Relaxed structures: Ag2Cu5Al5

In Ag2Cu5Al5, one Ag atom in 8 (next to 9 Ag and 3 Cu) was replaced by Ni or Au. All runs used one cell of 48 atoms, in which the atoms and the lattice relaxed.

Ag2Cu5Al5 (P3m1), relaxed in HSE06:
{"group": "P3m1", "cell": {"a": 2.812, "c": 25.631}, "sites": [["Ag", "1a", 0, 0, 0.3363], ["Ag", "1b", "1/3", "2/3", 0.239], ["Al", "1a", 0, 0, 0.5148], ["Al", "1a", 0, 0, 0.8367], ["Al", "1a", 0, 0, 0.9959], ["Al", "1c", "2/3", "1/3", 0.4256], ["Al", "1c", "2/3", "1/3", 0.7474], ["Cu", "1a", 0, 0, 0.152], ["Cu", "1a", 0, 0, 0.6701], ["Cu", "1b", "1/3", "2/3", 0.5922], ["Cu", "1b", "1/3", "2/3", 0.9156], ["Cu", "1c", "2/3", "1/3", 0.0744]]}

Ni substituting for Ag (next to 9 Ag and 3 Cu) in Ag2Cu5Al5 (P3m1), 1 in 8, relaxed in r2SCAN:
{"group": "P3m1", "cell": {"a": 5.547, "c": 25.27}, "sites": [["Ag", "1b", "1/3", "2/3", 0.3351], ["Ag", "3d", 0.0009, 0.5004, 0.2373], ["Ag", "3d", 0.3306, 0.1653, 0.3316], ["Al", "1b", "1/3", "2/3", 0.514], ["Al", "1b", "1/3", "2/3", 0.8379], ["Al", "1b", "1/3", "2/3", 0.9978], ["Al", "1c", "2/3", "1/3", 0.4225], ["Al", "1c", "2/3", "1/3", 0.7476], ["Al", "3d", 0.1659, 0.3318, 0.4236], ["Al", "3d", 0.1666, 0.3332, 0.7475], ["Al", "3d", 0.3333, 0.1666, 0.8379], ["Al", "3d", 0.3336, 0.1668, 0.514], ["Al", "3d", 0.3341, 0.1671, 0.9982], ["Cu", "1a", 0, 0, 0.5919], ["Cu", "1a", 0, 0, 0.9176], ["Cu", "1b", "1/3", "2/3", 0.1519], ["Cu", "1b", "1/3", "2/3", 0.6694], ["Cu", "1c", "2/3", "1/3", 0.0788], ["Cu", "3d", 0.1668, 0.3337, 0.0765], ["Cu", "3d", 0.3148, 0.1574, 0.1545], ["Cu", "3d", 0.3341, 0.167, 0.6695], ["Cu", "3d", 0.5, 0, 0.5917], ["Cu", "3d", 0.5002, 0.0003, 0.9174], ["Ni", "1a", 0, 0, 0.236]]}

Ni substituting for Ag (next to 9 Ag and 3 Cu) in Ag2Cu5Al5 (P3m1), 1 in 8, relaxed in PBEsol:
{"group": "P3m1", "cell": {"a": 5.538, "c": 25.152}, "sites": [["Ag", "1b", "1/3", "2/3", 0.334], ["Ag", "3d", 0.0008, 0.5004, 0.2376], ["Ag", "3d", 0.3305, 0.1652, 0.3309], ["Al", "1b", "1/3", "2/3", 0.5134], ["Al", "1b", "1/3", "2/3", 0.8386], ["Al", "1b", "1/3", "2/3", 0.9988], ["Al", "1c", "2/3", "1/3", 0.4209], ["Al", "1c", "2/3", "1/3", 0.7471], ["Al", "3d", 0.1659, 0.3319, 0.422], ["Al", "3d", 0.1666, 0.3332, 0.7471], ["Al", "3d", 0.3333, 0.1666, 0.8386], ["Al", "3d", 0.3336, 0.1668, 0.5134], ["Al", "3d", 0.3341, 0.167, 0.9991], ["Cu", "1a", 0, 0, 0.5915], ["Cu", "1a", 0, 0, 0.9183], ["Cu", "1b", "1/3", "2/3", 0.1529], ["Cu", "1b", "1/3", "2/3", 0.6688], ["Cu", "1c", "2/3", "1/3", 0.0798], ["Cu", "3d", 0.0001, 0.5001, 0.5913], ["Cu", "3d", 0.1667, 0.3333, 0.0775], ["Cu", "3d", 0.3153, 0.1577, 0.1553], ["Cu", "3d", 0.3341, 0.167, 0.6689], ["Cu", "3d", 0.5001, 0.0003, 0.9182], ["Ni", "1a", 0, 0, 0.2368]]}

Ni substituting for Ag (next to 9 Ag and 3 Cu) in Ag2Cu5Al5 (P3m1), 1 in 8, relaxed in HSE06:
{"group": "P3m1", "cell": {"a": 5.605, "c": 25.5}, "sites": [["Ag", "1b", "1/3", "2/3", 0.3359], ["Ag", "3d", 0.001, 0.5005, 0.2387], ["Ag", "3d", 0.3305, 0.1652, 0.3325], ["Al", "1b", "1/3", "2/3", 0.5132], ["Al", "1b", "1/3", "2/3", 0.8374], ["Al", "1b", "1/3", "2/3", 0.9974], ["Al", "1c", "2/3", "1/3", 0.4225], ["Al", "1c", "2/3", "1/3", 0.7476], ["Al", "3d", 0.1658, 0.3315, 0.4236], ["Al", "3d", 0.1666, 0.3332, 0.7475], ["Al", "3d", 0.3333, 0.1666, 0.8374], ["Al", "3d", 0.3336, 0.1668, 0.5132], ["Al", "3d", 0.3342, 0.1671, 0.9978], ["Cu", "1a", 0, 0, 0.5913], ["Cu", "1a", 0, 0, 0.9171], ["Cu", "1b", "1/3", "2/3", 0.1528], ["Cu", "1b", "1/3", "2/3", 0.6695], ["Cu", "1c", "2/3", "1/3", 0.0783], ["Cu", "3d", 0.0001, 0.5, 0.591], ["Cu", "3d", 0.1669, 0.3337, 0.0761], ["Cu", "3d", 0.3156, 0.1578, 0.1554], ["Cu", "3d", 0.3341, 0.167, 0.6696], ["Cu", "3d", 0.5002, 0.0004, 0.9169], ["Ni", "1a", 0, 0, 0.2376]]}

Au substituting for Ag (next to 9 Ag and 3 Cu) in Ag2Cu5Al5 (P3m1), 1 in 8, relaxed in r2SCAN:
{"group": "P3m1", "cell": {"a": 5.574, "c": 25.345}, "sites": [["Ag", "1b", "1/3", "2/3", 0.3364], ["Ag", "3d", 0.0006, 0.5003, 0.2378], ["Ag", "3d", 0.333, 0.1665, 0.3352], ["Al", "1b", "1/3", "2/3", 0.5155], ["Al", "1b", "1/3", "2/3", 0.8374], ["Al", "1b", "1/3", "2/3", 0.9965], ["Al", "1c", "2/3", "1/3", 0.425], ["Al", "1c", "2/3", "1/3", 0.7475], ["Al", "3d", 0.1664, 0.3327, 0.4256], ["Al", "3d", 0.1667, 0.3333, 0.7474], ["Al", "3d", 0.3334, 0.1667, 0.8374], ["Al", "3d", 0.3336, 0.1668, 0.5155], ["Al", "3d", 0.3336, 0.1668, 0.9966], ["Au", "1a", 0, 0, 0.2356], ["Cu", "1a", 0, 0, 0.5928], ["Cu", "1a", 0, 0, 0.9163], ["Cu", "1b", "1/3", "2/3", 0.1507], ["Cu", "1b", "1/3", "2/3", 0.6699], ["Cu", "1c", "2/3", "1/3", 0.0751], ["Cu", "3d", 0.1666, 0.3333, 0.0749], ["Cu", "3d", 0.3337, 0.1668, 0.6699], ["Cu", "3d", 0.3349, 0.1674, 0.1511], ["Cu", "3d", 0.5, 0, 0.5927], ["Cu", "3d", 0.5, 0, 0.9163]]}

Au substituting for Ag (next to 9 Ag and 3 Cu) in Ag2Cu5Al5 (P3m1), 1 in 8, relaxed in PBEsol:
{"group": "P3m1", "cell": {"a": 5.57, "c": 25.166}, "sites": [["Ag", "1b", "1/3", "2/3", 0.335], ["Ag", "3d", 0.0005, 0.5003, 0.238], ["Ag", "3d", 0.333, 0.1665, 0.3343], ["Al", "1b", "1/3", "2/3", 0.5148], ["Al", "1b", "1/3", "2/3", 0.8382], ["Al", "1b", "1/3", "2/3", 0.9976], ["Al", "1c", "2/3", "1/3", 0.4231], ["Al", "1c", "2/3", "1/3", 0.747], ["Al", "3d", 0.1664, 0.3329, 0.4236], ["Al", "3d", 0.1667, 0.3333, 0.7469], ["Al", "3d", 0.3334, 0.1667, 0.8382], ["Al", "3d", 0.3335, 0.1668, 0.5147], ["Al", "3d", 0.3336, 0.1668, 0.9977], ["Au", "1a", 0, 0, 0.2364], ["Cu", "1a", 0, 0, 0.5922], ["Cu", "1a", 0, 0, 0.9173], ["Cu", "1b", "1/3", "2/3", 0.1519], ["Cu", "1b", "1/3", "2/3", 0.6692], ["Cu", "1c", "2/3", "1/3", 0.0763], ["Cu", "3d", 0.1667, 0.3334, 0.0761], ["Cu", "3d", 0.3337, 0.1668, 0.6692], ["Cu", "3d", 0.3343, 0.1671, 0.1522], ["Cu", "3d", 0.5, 0, 0.5921], ["Cu", "3d", 0.5, 0.0001, 0.9172]]}

Au substituting for Ag (next to 9 Ag and 3 Cu) in Ag2Cu5Al5 (P3m1), 1 in 8, relaxed in HSE06:
{"group": "P3m1", "cell": {"a": 5.63, "c": 25.585}, "sites": [["Ag", "1b", "1/3", "2/3", 0.3373], ["Ag", "3d", 0.0006, 0.5003, 0.2392], ["Ag", "3d", 0.333, 0.1665, 0.336], ["Al", "1b", "1/3", "2/3", 0.5146], ["Al", "1b", "1/3", "2/3", 0.8369], ["Al", "1b", "1/3", "2/3", 0.9959], ["Al", "1c", "2/3", "1/3", 0.4249], ["Al", "1c", "2/3", "1/3", 0.7475], ["Al", "3d", 0.1662, 0.3325, 0.4255], ["Al", "3d", 0.1667, 0.3333, 0.7474], ["Al", "3d", 0.3334, 0.1667, 0.8369], ["Al", "3d", 0.3336, 0.1668, 0.5146], ["Al", "3d", 0.3338, 0.1669, 0.9962], ["Au", "1a", 0, 0, 0.2375], ["Cu", "1a", 0, 0, 0.5921], ["Cu", "1a", 0, 0, 0.9159], ["Cu", "1b", "1/3", "2/3", 0.1517], ["Cu", "1b", "1/3", "2/3", 0.67], ["Cu", "1c", "2/3", "1/3", 0.0751], ["Cu", "3d", 0.167, 0.3339, 0.0745], ["Cu", "3d", 0.3318, 0.1659, 0.1522], ["Cu", "3d", 0.3338, 0.1669, 0.67], ["Cu", "3d", 0.5, 0.0001, 0.592], ["Cu", "3d", 0.5, 0.0001, 0.9158]]}
